Relaxed structures: LiZnP

Superlattices of LiZnP and LiZnAs were built with (001) interfaces. Each has n planes of P and then n of As, and n was varied. Each stands free: its atoms and lattice relaxed, so the two kinds of layer share one in-plane lattice. The two pure crystals are given unstrained, in the same structure.

LiZnP (F-43m), relaxed in optB88-vdW (CP2K):
{"group": "F-43m", "cell": {"a": 5.771}, "sites": [["Li", "4d", 0.25, 0.25, 0.75], ["P", "4a", 0, 0, 0], ["Zn", "4c", 0.25, 0.25, 0.25]]}

Li2Zn2AsP (P-4m2), 1 + 1 superlattice, relaxed in LDA (GPAW):
{"group": "P-4m2", "cell": {"a": 4.032, "c": 5.71}, "sites": [["As", "1a", 0, 0, 0], ["Li", "2g", 0, 0.5, 0.2544], ["P", "1c", 0.5, 0.5, 0.5], ["Zn", "2g", 0, 0.5, 0.742]]}

Li2Zn2AsP (P-4m2), 1 + 1 superlattice, relaxed in r2SCAN (GPAW):
{"group": "P-4m2", "cell": {"a": 4.104, "c": 5.811}, "sites": [["As", "1a", 0, 0, 0], ["Li", "2g", 0, 0.5, 0.254], ["P", "1c", 0.5, 0.5, 0.5], ["Zn", "2g", 0, 0.5, 0.7424]]}

Li2Zn2AsP (P-4m2), 1 + 1 superlattice, relaxed in optB88-vdW (CP2K):
{"group": "P-4m2", "cell": {"a": 4.158, "c": 5.888}, "sites": [["As", "1a", 0, 0, 0], ["Li", "2g", 0, 0.5, 0.255], ["P", "1c", 0.5, 0.5, 0.5], ["Zn", "2g", 0, 0.5, 0.7421]]}

Li2Zn2AsP (P-4m2), 2 + 2 superlattice, relaxed in PBEsol (VASP):
{"group": "P-4m2", "cell": {"a": 4.083, "c": 11.567}, "sites": [["As", "2g", 0, 0.5, 0.1285], ["Li", "1b", 0.5, 0.5, 0], ["Li", "1c", 0.5, 0.5, 0.5], ["Li", "2e", 0, 0, 0.2562], ["P", "2g", 0, 0.5, 0.6215], ["Zn", "1a", 0, 0, 0], ["Zn", "1d", 0, 0, 0.5], ["Zn", "2f", 0.5, 0.5, 0.2575]]}

Li2Zn2AsP (P-4m2), 2 + 2 superlattice, relaxed in LDA (GPAW):
{"group": "P-4m2", "cell": {"a": 4.032, "c": 11.421}, "sites": [["As", "2g", 0, 0.5, 0.1284], ["Li", "1b", 0.5, 0.5, 0], ["Li", "1c", 0.5, 0.5, 0.5], ["Li", "2e", 0, 0, 0.256], ["P", "2g", 0, 0.5, 0.6216], ["Zn", "1a", 0, 0, 0], ["Zn", "1d", 0, 0, 0.5], ["Zn", "2f", 0.5, 0.5, 0.2574]]}

LiZnAs (F-43m), relaxed in optB88-vdW (CP2K):
{"group": "F-43m", "cell": {"a": 5.994}, "sites": [["As", "4a", 0, 0, 0], ["Li", "4d", 0.25, 0.25, 0.75], ["Zn", "4c", 0.25, 0.25, 0.25]]}
